Crystal record: Na3CdH5 (I4/mcm)

Na3CdH5 was built from Cs3CdH5 (I4/mcm) by replacing Cs by Na.

Method
r2SCAN: meta-GGA DFT (our DFT code), gave the structure
HSE06: hybrid DFT (VASP), at the r2SCAN geometry
PBEsol: plane-wave DFT (our DFT code), relaxed for itself
MACE-MPA-0: machine-learned potential, relaxed for itself

Computing times, on virtual CPUs of a shared Intel Xeon server
Method | k-points | One run
r2SCAN (our DFT code) | 4×4×4 | 40 s on 1 CPU
PBEsol (our DFT code) | 4×4×4 | 30 s on 1 CPU
mBEEF (VASP) | 4×4×4 | not given
HSE06 (VASP) | 2×2×2 | not given
HISS (our DFT code) | 2×2×2 | 35 s on 1 CPU
MACE-MPA-0 | n/a | under 1 s on 1 CPU
One run is the wall time to compute the 18-atom cell from scratch, at fixed geometry with those k-points, plus any analysis of its bands, orbitals and charges, which differs between methods.

A machine-learned potential finds that this structure, once disturbed, distorts and gains at least 17 meV per atom.

Structure
data_Na3CdH5
_symmetry_space_group_name_H-M 'I4/mcm'
_symmetry_Int_Tables_number 140
_cell_length_a 6.756
_cell_length_b 6.756
_cell_length_c 10.76
_cell_angle_alpha 90
_cell_angle_beta 90
_cell_angle_gamma 90
loop_
_atom_site_label
_atom_site_fract_x
_atom_site_fract_y
_atom_site_fract_z
H1 0 0 0
H2 0.147 0.353 0.1458
Cd1 0 0.5 0.25
Na1 0 0 0.25
Na2 0.3165 0.1835 0

Cd has 4 H at 1.80 Å.

Stability
At 0 K, r2SCAN finds it unstable, with imaginary vibration at the zone centre (down to 184i cm⁻¹).

Properties
Band gap (eV): r2SCAN gives 3.56, HSE06 gives 4.03, PBEsol gives 2.91
Formation energy (eV/atom): r2SCAN gives −0.143, PBEsol gives −0.101, MACE-MPA-0 gives −0.119
Volume per atom (Å³): r2SCAN gives 13.64, PBEsol gives 13.47, MACE-MPA-0 gives 14.39
Bulk modulus (GPa): PBEsol gives 23, MACE-MPA-0 gives 21
Harmonic-mean electron mass (m_e): r2SCAN gives 0.600, PBEsol gives 0.587
Harmonic-mean hole mass (m_e): r2SCAN gives 1.05, PBEsol gives 0.95
Mean electronic permittivity: r2SCAN gives 3.35, PBEsol gives 3.81

In r2SCAN the gap is indirect; the valence edge is mainly H s.